Relaxed structures: YScN2

In YScN2, every Sc atom was replaced by Al or Ga. Each began in the structure of YScN2, and the atoms and the lattice relaxed within its symmetry.

YScN2 (I41/amd), relaxed in PBEsol (Quantum ESPRESSO):
{"group": "I4_1/amd", "origin": 2, "cell": {"a": 4.69, "c": 9.293}, "sites": [["N", "8e", 0, 0.25, 0.1164], ["Sc", "4a", 0, 0.25, 0.875], ["Y", "4b", 0, 0.25, 0.375]]}

YAlN2 (I41/amd), unstable to distortion according to a learned potential, relaxed in PBEsol (Quantum ESPRESSO):
{"group": "I4_1/amd", "origin": 2, "cell": {"a": 4.684, "c": 8.549}, "sites": [["Al", "4a", 0, 0.25, 0.875], ["N", "8e", 0, 0.25, 0.1026], ["Y", "4b", 0, 0.25, 0.375]]}

YAlN2 (I41/amd), unstable to distortion according to a learned potential, relaxed in r2SCAN (VASP):
{"group": "I4_1/amd", "origin": 2, "cell": {"a": 4.707, "c": 8.56}, "sites": [["Al", "4a", 0, 0.25, 0.875], ["N", "8e", 0, 0.25, 0.1011], ["Y", "4b", 0, 0.25, 0.375]]}

YGaN2 (I41/amd), unstable to distortion according to a learned potential, relaxed in PBEsol (Quantum ESPRESSO):
{"group": "I4_1/amd", "origin": 2, "cell": {"a": 4.802, "c": 8.501}, "sites": [["Ga", "4a", 0, 0.25, 0.875], ["N", "8e", 0, 0.25, 0.106], ["Y", "4b", 0, 0.25, 0.375]]}

YGaN2 (I41/amd), unstable to distortion according to a learned potential, relaxed in r2SCAN (VASP):
{"group": "I4_1/amd", "origin": 2, "cell": {"a": 4.828, "c": 8.539}, "sites": [["Ga", "4a", 0, 0.25, 0.875], ["N", "8e", 0, 0.25, 0.1051], ["Y", "4b", 0, 0.25, 0.375]]}

YGaN2 (I41/amd), unstable to distortion according to a learned potential, relaxed in LDA (CP2K):
{"group": "I4_1/amd", "origin": 2, "cell": {"a": 4.766, "c": 8.447}, "sites": [["Ga", "4a", 0, 0.25, 0.875], ["N", "8e", 0, 0.25, 0.1065], ["Y", "4b", 0, 0.25, 0.375]]}

YAlN2 (I41/amd), held on the lattice of YScN2, relaxed in PBEsol (Quantum ESPRESSO):
{"group": "I4_1/amd", "origin": 2, "cell": {"a": 4.69, "c": 9.293}, "sites": [["Al", "4a", 0, 0.25, 0.875], ["N", "8e", 0, 0.25, 0.1016], ["Y", "4b", 0, 0.25, 0.375]]}

YAlN2 (I41/amd), held on the lattice of YScN2, relaxed in r2SCAN (VASP):
{"group": "I4_1/amd", "origin": 2, "cell": {"a": 4.731, "c": 9.376}, "sites": [["Al", "4a", 0, 0.25, 0.875], ["N", "8e", 0, 0.25, 0.0996], ["Y", "4b", 0, 0.25, 0.375]]}
